Relaxed structures: AlN

Biaxial strain was applied to AlN in the (111) plane. Positive strain is tensile. The atoms and the rest of the lattice relaxed, so that the only stress is the imposed one.

AlN (F-43m), relaxed in PBE+D3(BJ)-ATM (our DFT code):
{"group": "F-43m", "cell": {"a": 4.375}, "sites": [["Al", "4a", 0, 0, 0], ["N", "4c", 0.25, 0.25, 0.25]]}

AlN (F-43m), relaxed in vdW-DF-C09 (SIESTA):
{"group": "F-43m", "cell": {"a": 4.397}, "sites": [["Al", "4a", 0, 0, 0], ["N", "4c", 0.25, 0.25, 0.25]]}

AlN (F-43m), -2% biaxial strain in the (111) plane, relaxed in PBEsol (VASP):
{"group": "R3m", "cell": {"a": 3.033, "c": 7.639}, "sites": [["Al", "3a", 0, 0, 0.0014], ["N", "3a", 0, 0, 0.2486]]}

AlN (F-43m), -2% biaxial strain in the (111) plane, relaxed in PBE+D3(BJ)-ATM (our DFT code):
{"group": "R3m", "cell": {"a": 3.032, "c": 7.633}, "sites": [["Al", "3a", 0, 0, 0.9986], ["N", "3a", 0, 0, 0.7514]]}

AlN (F-43m), -2% biaxial strain in the (111) plane, relaxed in r2SCAN (our DFT code):
{"group": "R3m", "cell": {"a": 3.028, "c": 7.62}, "sites": [["Al", "3a", 0, 0, 0.9987], ["N", "3a", 0, 0, 0.7513]]}

AlN (F-43m), -2% biaxial strain in the (111) plane, relaxed in vdW-DF-C09 (SIESTA):
{"group": "R3m", "cell": {"a": 3.047, "c": 7.672}, "sites": [["Al", "3a", 0, 0, 0.9985], ["N", "3a", 0, 0, 0.7515]]}

AlN (F-43m), -1% biaxial strain in the (111) plane, relaxed in PBEsol (VASP):
{"group": "R3m", "cell": {"a": 3.064, "c": 7.61}, "sites": [["Al", "3a", 0, 0, 0.0007], ["N", "3a", 0, 0, 0.2493]]}

AlN (F-43m), -1% biaxial strain in the (111) plane, relaxed in PBE+D3(BJ)-ATM (our DFT code):
{"group": "R3m", "cell": {"a": 3.063, "c": 7.606}, "sites": [["Al", "3a", 0, 0, 0.9993], ["N", "3a", 0, 0, 0.7507]]}

AlN (F-43m), -1% biaxial strain in the (111) plane, relaxed in r2SCAN (our DFT code):
{"group": "R3m", "cell": {"a": 3.059, "c": 7.594}, "sites": [["Al", "3a", 0, 0, 0.0006], ["N", "3a", 0, 0, 0.2494]]}

AlN (F-43m), -1% biaxial strain in the (111) plane, relaxed in vdW-DF-C09 (SIESTA):
{"group": "R3m", "cell": {"a": 3.078, "c": 7.643}, "sites": [["Al", "3a", 0, 0, 0.9993], ["N", "3a", 0, 0, 0.7507]]}

AlN (F-43m), +1% biaxial strain in the (111) plane, relaxed in PBEsol (VASP):
{"group": "R3m", "cell": {"a": 3.126, "c": 7.554}, "sites": [["Al", "3a", 0, 0, 0.9994], ["N", "3a", 0, 0, 0.2506]]}

AlN (F-43m), +1% biaxial strain in the (111) plane, relaxed in PBE+D3(BJ)-ATM (our DFT code):
{"group": "R3m", "cell": {"a": 3.125, "c": 7.551}, "sites": [["Al", "3a", 0, 0, 0.9994], ["N", "3a", 0, 0, 0.2506]]}

AlN (F-43m), +1% biaxial strain in the (111) plane, relaxed in r2SCAN (our DFT code):
{"group": "R3m", "cell": {"a": 3.121, "c": 7.544}, "sites": [["Al", "3a", 0, 0, 0.9994], ["N", "3a", 0, 0, 0.2506]]}

AlN (F-43m), +1% biaxial strain in the (111) plane, relaxed in vdW-DF-C09 (SIESTA):
{"group": "R3m", "cell": {"a": 3.14, "c": 7.588}, "sites": [["Al", "3a", 0, 0, 0.9993], ["N", "3a", 0, 0, 0.2507]]}

AlN (F-43m), +2% biaxial strain in the (111) plane, relaxed in PBEsol (VASP):
{"group": "R3m", "cell": {"a": 3.157, "c": 7.527}, "sites": [["Al", "3a", 0, 0, 0.9988], ["N", "3a", 0, 0, 0.2512]]}

AlN (F-43m), +2% biaxial strain in the (111) plane, relaxed in PBE+D3(BJ)-ATM (our DFT code):
{"group": "R3m", "cell": {"a": 3.156, "c": 7.525}, "sites": [["Al", "3a", 0, 0, 0.9988], ["N", "3a", 0, 0, 0.2512]]}

AlN (F-43m), +2% biaxial strain in the (111) plane, relaxed in r2SCAN (our DFT code):
{"group": "R3m", "cell": {"a": 3.152, "c": 7.519}, "sites": [["Al", "3a", 0, 0, 0.9989], ["N", "3a", 0, 0, 0.2511]]}

AlN (F-43m), +2% biaxial strain in the (111) plane, relaxed in vdW-DF-C09 (SIESTA):
{"group": "R3m", "cell": {"a": 3.171, "c": 7.561}, "sites": [["Al", "3a", 0, 0, 0.9987], ["N", "3a", 0, 0, 0.2513]]}

AlN (F-43m), +2% biaxial strain in the (111) plane, other dimensions held, relaxed in PBEsol (VASP):
{"group": "R3m", "cell": {"a": 3.157, "c": 7.582}, "sites": [["Al", "3a", 0, 0, 0.9991], ["N", "3a", 0, 0, 0.2509]]}

AlN (F-43m), +2% biaxial strain in the (111) plane, other dimensions held, relaxed in PBE+D3(BJ)-ATM (our DFT code):
{"group": "R3m", "cell": {"a": 3.156, "c": 7.578}, "sites": [["Al", "3a", 0, 0, 0.9992], ["N", "3a", 0, 0, 0.2508]]}

AlN (F-43m), +2% biaxial strain in the (111) plane, other dimensions held, relaxed in r2SCAN (our DFT code):
{"group": "R3m", "cell": {"a": 3.152, "c": 7.569}, "sites": [["Al", "3a", 0, 0, 0.9992], ["N", "3a", 0, 0, 0.2508]]}

AlN (F-43m), +2% biaxial strain in the (111) plane, other dimensions held, relaxed in vdW-DF-C09 (SIESTA):
{"group": "R3m", "cell": {"a": 3.171, "c": 7.616}, "sites": [["Al", "3a", 0, 0, 0.9991], ["N", "3a", 0, 0, 0.2509]]}
